Relaxed structures: Sr2H3I

One point defect at a time was put into Sr2H3I: H vacancy (12-fold site); Cu interstitial. The perfect cell has 24 atoms. Its lattice was held, and the atoms relaxed.

Sr2H3I (P-3m1), relaxed in PBE (VASP):
{"group": "P-3m1", "cell": {"a": 4.248, "c": 7.718}, "sites": [["H", "1b", 0, 0, 0.5], ["H", "2d", "1/3", "2/3", 0.6421], ["I", "1a", 0, 0, 0], ["Sr", "2d", "1/3", "2/3", 0.3218]]}

Sr2H3I (P-3m1), relaxed in PBE+D4 (CP2K):
{"group": "P-3m1", "cell": {"a": 4.204, "c": 7.636}, "sites": [["H", "1b", 0, 0, 0.5], ["H", "2d", "1/3", "2/3", 0.644], ["I", "1a", 0, 0, 0], ["Sr", "2d", "1/3", "2/3", 0.3206]]}

A neutral H vacancy (12-fold site) in Sr2H3I (P-3m1), 24-atom cell, spin-polarized, relaxed in PBE (VASP):
{"group": "P-3m1", "cell": {"a": 8.497, "c": 7.718}, "sites": [["H", "2d", "1/3", "2/3", 0.3593], ["H", "3f", 0, 0.5, 0.5], ["H", "6i", 0.1634, 0.3269, 0.6375], ["I", "1a", 0, 0, 0], ["I", "3e", 0, 0.5, 0], ["Sr", "2d", "1/3", "2/3", 0.6769], ["Sr", "6i", 0.1686, 0.3371, 0.3184]]}

A neutral H vacancy (12-fold site) in Sr2H3I (P-3m1), 24-atom cell, spin-polarized, relaxed in PBE+D4 (CP2K):
{"group": "P-3m1", "cell": {"a": 8.407, "c": 7.636}, "sites": [["H", "2d", "1/3", "2/3", 0.3575], ["H", "3f", 0, 0.5, 0.5], ["H", "6i", 0.1635, 0.327, 0.639], ["I", "1a", 0, 0, 0], ["I", "3e", 0, 0.5, 0], ["Sr", "2d", "1/3", "2/3", 0.6778], ["Sr", "6i", 0.1685, 0.3369, 0.3176]]}

A neutral Cu interstitial in Sr2H3I (P-3m1), 24-atom cell, spin-polarized, relaxed in PBE (VASP):
25
Lattice="0 0 7.7175 8.4966 0 0 4.2483 7.3583 0" pbc="T T T"
I 4.387 0.027 0.035
I 0.132 0.035 0.083
I 10.648 3.836 0.197
Sr 6.645 5.911 2.327
Sr 8.46 2.502 2.533
Sr 10.697 6.203 2.498
Sr 4.174 2.397 2.562
H 6.292 1.399 2.794
H 4.356 4.889 2.827
H 8.727 4.852 2.822
H 1.921 1.034 3.122
H 7.908 0.326 3.438
H 8.555 7.238 3.764
Cu 0.798 0.058 4.017
H 6.608 3.954 3.974
H 2.349 3.615 4.104
H 6.11 6.491 4.792
H 4.478 2.436 4.966
H 10.718 6.143 5.004
H 8.623 2.553 5.053
Sr 6.561 1.234 5.302
Sr 4.296 4.839 5.308
Sr 8.608 4.974 5.271
Sr 2.343 1.577 5.65
I 6.42 3.644 7.685
